Relaxed structures: LaRhGe3

In LaRhGe3, every Ge atom was replaced by Si or Pb. Each began in the structure of LaRhGe3, and the atoms and the lattice relaxed within its symmetry.

LaRhGe3 (I4mm), relaxed in PBEsol (VASP):
{"group": "I4mm", "cell": {"a": 4.399, "c": 10.019}, "sites": [["Ge", "2a", 0, 0, 0.9999], ["Ge", "4b", 0, 0.5, 0.1582], ["La", "2a", 0, 0, 0.4204], ["Rh", "2a", 0, 0, 0.7615]]}

LaRhGe3 (I4mm), relaxed in WC (GPAW):
{"group": "I4mm", "cell": {"a": 4.412, "c": 10.042}, "sites": [["Ge", "2a", 0, 0, 0.9998], ["Ge", "4b", 0, 0.5, 0.1583], ["La", "2a", 0, 0, 0.4206], ["Rh", "2a", 0, 0, 0.7614]]}

LaRhGe3 (I4mm), relaxed in PBE (CP2K):
{"group": "I4mm", "cell": {"a": 4.492, "c": 10.211}, "sites": [["Ge", "2a", 0, 0, 0.9984], ["Ge", "4b", 0, 0.5, 0.159], ["La", "2a", 0, 0, 0.421], ["Rh", "2a", 0, 0, 0.7608]]}

LaRhSi3 (I4mm), relaxed in PBEsol (VASP):
{"group": "I4mm", "cell": {"a": 4.24, "c": 9.796}, "sites": [["La", "2a", 0, 0, 0.4177], ["Rh", "2a", 0, 0, 0.7637], ["Si", "2a", 0, 0, 0.0056], ["Si", "4b", 0, 0.5, 0.1556]]}

LaRhPb3 (I4mm), relaxed in WC (GPAW):
{"group": "I4mm", "cell": {"a": 4.924, "c": 11.138}, "sites": [["La", "2a", 0, 0, 0.4293], ["Pb", "2a", 0, 0, 0.985], ["Pb", "4b", 0, 0.5, 0.1653], ["Rh", "2a", 0, 0, 0.7533]]}

LaRhPb3 (I4mm), relaxed in PBE (CP2K):
{"group": "I4mm", "cell": {"a": 5.006, "c": 11.407}, "sites": [["La", "2a", 0, 0, 0.4298], ["Pb", "2a", 0, 0, 0.9831], ["Pb", "4b", 0, 0.5, 0.1659], ["Rh", "2a", 0, 0, 0.7535]]}

LaRhSi3 (I4mm), held on the lattice of LaRhGe3, relaxed in PBEsol (VASP):
{"group": "I4mm", "cell": {"a": 4.399, "c": 10.019}, "sites": [["La", "2a", 0, 0, 0.4206], ["Rh", "2a", 0, 0, 0.7601], ["Si", "2a", 0, 0, 0.0024], ["Si", "4b", 0, 0.5, 0.1576]]}
